Crystal record: Au2Cd3 (P-3m1)

Au2Cd3 was modelled from Pd2In3 (P-3m1) by replacing In by Ga, then replacing Ga by Cd, then replacing Pd by Au.

Our DFT code relaxed the cell in r2SCAN, with our DFT code's soft PAW datasets, plane waves to 500 eV, Gaussian smearing of 0.1 eV. A copy was also relaxed with the hybrid HSE06 (our DFT code), PBEsol (our DFT code) and the machine-learned potential PET-OMat-S.

Computing times, on virtual CPUs of a shared AMD EPYC server
Method | k-points | One run
r2SCAN (our DFT code) | 10×10×7 | 44 s on 1 CPU
r2SCAN (VASP) | 10×10×7 | not given
PBEsol (our DFT code) | 10×10×7 | 30 s on 1 CPU
MS-B86bl (VASP) | 10×10×7 | not given
r2SCAN+rVV10 (our DFT code) | 10×10×7 | 29 s on 1 CPU
HSE03 (our DFT code) | 8×8×6 | 40 s on 6 CPUs
HSE06 (our DFT code) | 8×8×6 | 41 s on 6 CPUs
PET-OMat-S | n/a | under 1 s on 1 CPU
One run is the wall time to compute the 5-atom cell from scratch, at fixed geometry with those k-points, plus any analysis of its bands, orbitals and charges, which differs between methods.

HSE06 tends to make a metal's bands too wide and its moments too large, so a GGA is often nearer to measurement. The density of states is a broadened average over interpolated bands, and can be 20% or more from the value at the Fermi level itself.

The crystal is trigonal, P-3m1 (No. 164), with a = 4.641 Å, c = 5.691 Å. Its sites are Au 2d (1/3, 2/3, 0.160); Cd 1a (0, 0, 0), 2d (2/3, 1/3, 0.354).

At 0 K, r2SCAN finds no imaginary vibration at the zone centre.

Formation energy (eV/atom): r2SCAN gives −0.218, HSE06 gives −0.211, PBEsol gives −0.170, PET-OMat-S gives −0.190
Volume per atom (Å³): r2SCAN gives 21.23, HSE06 gives 21.48, PBEsol gives 20.64, PET-OMat-S gives 22.03
Bulk modulus (GPa): HSE06 gives 80, PBEsol gives 93, PET-OMat-S gives 69
Density of states at E_F (states/eV per atom): r2SCAN gives 0.33, HSE06 gives 0.30, PBEsol gives 0.33
Shear modulus (GPa): PET-OMat-S gives 10
Debye temperature from elasticity (K): PET-OMat-S gives 113
Highest phonon at Γ (cm⁻¹): r2SCAN gives 150, HSE06 gives 151, PBEsol gives 157, PET-OMat-S gives 141

It has no band gap in r2SCAN. It has none in HSE03 or HSE06 either. Local-orbital optB88-vdW in the program SIESTA disagrees on the Debye temperature from elasticity, giving 163 K.